Relaxed structures: YAl3

The crystal structure of YAl3 was changed from P63/mmc to Pm-3m or R-3m. The composition was held, and the atoms and the lattice relaxed within each structure's symmetry.

YAl3 (P63/mmc), relaxed in vdW-DF-cx (VASP):
{"group": "P6_3/mmc", "cell": {"a": 6.258, "c": 4.568}, "sites": [["Al", "6h", 0.1479, 0.2957, 0.75], ["Y", "2c", "1/3", "2/3", 0.25]]}

YAl3 (P63/mmc), relaxed in mBEEF (VASP):
{"group": "P6_3/mmc", "cell": {"a": 6.31, "c": 4.526}, "sites": [["Al", "6h", 0.1448, 0.2895, 0.75], ["Y", "2c", "1/3", "2/3", 0.25]]}

YAl3 (Pm-3m), relaxed in vdW-DF-cx (VASP):
{"group": "Pm-3m", "cell": {"a": 4.233}, "sites": [["Al", "3c", 0, 0.5, 0.5], ["Y", "1a", 0, 0, 0]]}

YAl3 (Pm-3m), relaxed in mBEEF (VASP):
{"group": "Pm-3m", "cell": {"a": 4.227}, "sites": [["Al", "3c", 0, 0.5, 0.5], ["Y", "1a", 0, 0, 0]]}

YAl3 (R-3m), relaxed in vdW-DF-cx (VASP):
{"group": "R-3m", "cell": {"a": 6.147, "c": 21.106}, "sites": [["Al", "9e", 0, 0.5, 0], ["Al", "18h", 0.0367, 0.5184, 0.2231], ["Y", "3a", 0, 0, 0], ["Y", "6c", 0, 0, 0.2184]]}

YAl3 (R-3m), relaxed in mBEEF (VASP):
{"group": "R-3m", "cell": {"a": 6.225, "c": 20.755}, "sites": [["Al", "9e", 0, 0.5, 0], ["Al", "18h", 0.0473, 0.5237, 0.2239], ["Y", "3a", 0, 0, 0], ["Y", "6c", 0, 0, 0.2165]]}
